Relaxed structures: Te11Se

One point defect at a time was put into Te11Se: Se-on-Te antisite (site 1 of 6); Te vacancy (site 4 of 6); O interstitial. The perfect cell has 36 atoms. Its lattice was held, and the atoms relaxed.

Te11Se (P1), relaxed in PBEsol:
36
Lattice="4.2972 -7.4232 -5.8957 8.5944 -0.0069 5.9046 -4.2972 -7.4371 5.9134" pbc="T T T"
Se 5.355 -7.422 -3.923
Te 3.75 -6.411 -2.02
Te 7.943 -6.397 -1.973
Te 1.569 -2.661 -1.997
Te 1.582 -10.061 -1.886
Te 1.577 -4.795 -0.067
Te 1.57 -12.193 0.045
Te 7.934 -8.466 0.021
Te 5.867 -4.763 0.036
Te 3.752 -8.446 0.071
Te -0.921 -11.161 1.949
Te 7.673 -11.161 1.949
Te 3.376 -3.731 1.94
Te 3.378 -11.136 2.013
Te 1.187 -7.436 1.977
Se 5.355 -7.429 1.982
Te 9.781 -7.436 1.977
Te -0.92 -3.706 2.004
Te 7.675 -3.706 2.004
Te 5.866 -10.098 3.917
Te -0.652 -6.404 3.931
Te 3.75 -6.417 3.885
Te 7.943 -6.404 3.931
Te 1.569 -2.668 3.908
Te 1.582 -10.068 4.019
Te 5.879 -2.638 4.01
Te 5.874 -12.233 5.847
Te 1.577 -4.802 5.838
Te -0.66 -8.473 5.926
Te 7.934 -8.473 5.926
Te 5.867 -4.77 5.94
Te 3.752 -8.453 5.975
Te 8.049 -1.023 5.967
Te 1.187 -7.443 7.881
Se 5.355 -7.436 7.887
Te 3.75 -6.424 9.789

A neutral Se-on-Te antisite (site 1 of 6) in Te11Se (P1), 36-atom cell, relaxed in PBEsol:
36
Lattice="4.2972 -7.4232 -5.8957 8.5944 -0.0069 5.9046 -4.2972 -7.4371 5.9134" pbc="T T T"
Se 5.381 -7.43 -3.931
Te 1.628 -2.705 -2.077
Te 3.771 -6.418 -2.045
Te 1.571 -10.077 -1.871
Te 8.004 -6.36 -1.937
Te 1.593 -4.794 -0.082
Te 7.955 -8.455 0.031
Te 5.862 -4.753 0.019
Te 1.512 -12.177 0.071
Te 3.745 -8.432 0.054
Se -1.089 -11.165 1.943
Te 3.386 -3.73 1.934
Te 7.666 -11.154 1.959
Te 3.34 -11.114 2.01
Te 1.161 -7.413 1.989
Se 5.348 -7.435 1.978
Te 9.799 -7.45 1.991
Te -0.919 -3.706 2.011
Te 7.675 -3.728 1.997
Te 5.86 -10.109 3.938
Te 3.754 -6.411 3.877
Te 1.585 -2.662 3.904
Te 1.54 -10.061 4
Te -0.672 -6.379 3.955
Te 7.955 -6.431 3.951
Te 5.896 -2.648 4.01
Te 1.579 -4.787 5.84
Te 5.909 -12.212 5.918
Te -0.649 -8.458 5.932
Te 7.93 -8.486 5.946
Te 5.872 -4.772 5.944
Te 8.101 -1.059 5.934
Te 3.737 -8.458 5.953
Te 1.206 -7.434 7.886
Se 5.349 -7.439 7.86
Te 3.765 -6.44 9.785

A neutral Te vacancy (site 4 of 6) in Te11Se (P1), 36-atom cell, relaxed in PBEsol:
35
Lattice="4.2972 -7.4232 -5.8957 8.5944 -0.0069 5.9046 -4.2972 -7.4371 5.9134" pbc="T T T"
Se 5.318 -7.43 -3.924
Te 7.923 -6.381 -1.975
Te 3.637 -6.257 -1.978
Te 1.62 -10.066 -1.883
Te 1.586 -4.651 -0.204
Te 7.939 -8.473 0.033
Te 5.836 -4.766 0.023
Te 1.556 -12.208 0.096
Te 3.707 -8.423 0.101
Te -0.906 -11.225 1.893
Te 7.689 -11.162 1.934
Te -0.839 -3.759 1.941
Te 3.347 -3.761 1.879
Te 1.209 -7.484 1.988
Se 5.331 -7.438 2.005
Te 9.809 -7.446 1.962
Te 7.655 -3.739 1.998
Te 3.371 -11.124 2.055
Te 5.868 -10.094 3.914
Te 3.728 -6.384 3.876
Te 7.983 -6.38 3.941
Te 1.553 -2.635 3.896
Te 1.492 -9.987 4.007
Te -0.694 -6.393 3.983
Te 5.88 -2.672 4.009
Te 5.914 -12.263 5.848
Te 1.592 -4.775 5.83
Te 5.896 -4.807 5.937
Te -0.631 -8.494 5.963
Te 3.776 -8.455 6.01
Te 7.971 -8.519 5.97
Te 8.086 -1.063 5.979
Se 5.387 -7.482 7.87
Te 1.207 -7.443 7.896
Te 3.746 -6.454 9.799

A neutral O interstitial in Te11Se (P1), 36-atom cell, relaxed in PBEsol:
37
Lattice="4.2972 -7.4232 -5.8957 8.5944 -0.0069 5.9046 -4.2972 -7.4371 5.9134" pbc="T T T"
Se 5.383 -7.46 -3.891
Te 3.751 -6.49 -1.965
Te 7.978 -6.381 -1.999
Te 1.596 -2.604 -1.985
Te 1.583 -10.134 -1.771
Te 1.534 -4.777 -0.139
Te 7.957 -8.463 -0.021
Te 5.866 -4.779 0
Te 1.622 -12.286 0.088
Te 3.787 -8.514 0.123
Te 9.813 -7.326 1.841
Te 3.349 -3.749 1.898
Te 7.66 -3.587 1.913
Te -0.933 -11.275 2.027
Te 3.432 -11.138 2.029
Te 7.746 -11.144 1.966
Se 5.42 -7.386 1.966
Te -0.915 -3.692 2.049
Te 1.239 -7.515 2.083
Te 8.025 -6.071 3.667
Te 3.831 -6.331 3.844
Te 5.947 -10.043 3.925
Te 1.588 -2.679 3.918
Te 1.611 -10.052 4.017
Te -0.598 -6.411 3.965
Te 5.886 -2.612 4.012
O 8.821 -7.47 4.885
Te 5.876 -12.249 5.812
Te -0.616 -8.492 5.949
Te 3.817 -8.372 5.921
Te 1.649 -4.796 5.862
Te 5.934 -4.765 5.941
Te 8.098 -1.05 5.959
Te 8.013 -8.788 6.167
Te 1.248 -7.448 7.888
Se 5.434 -7.431 7.876
Te 3.816 -6.418 9.788
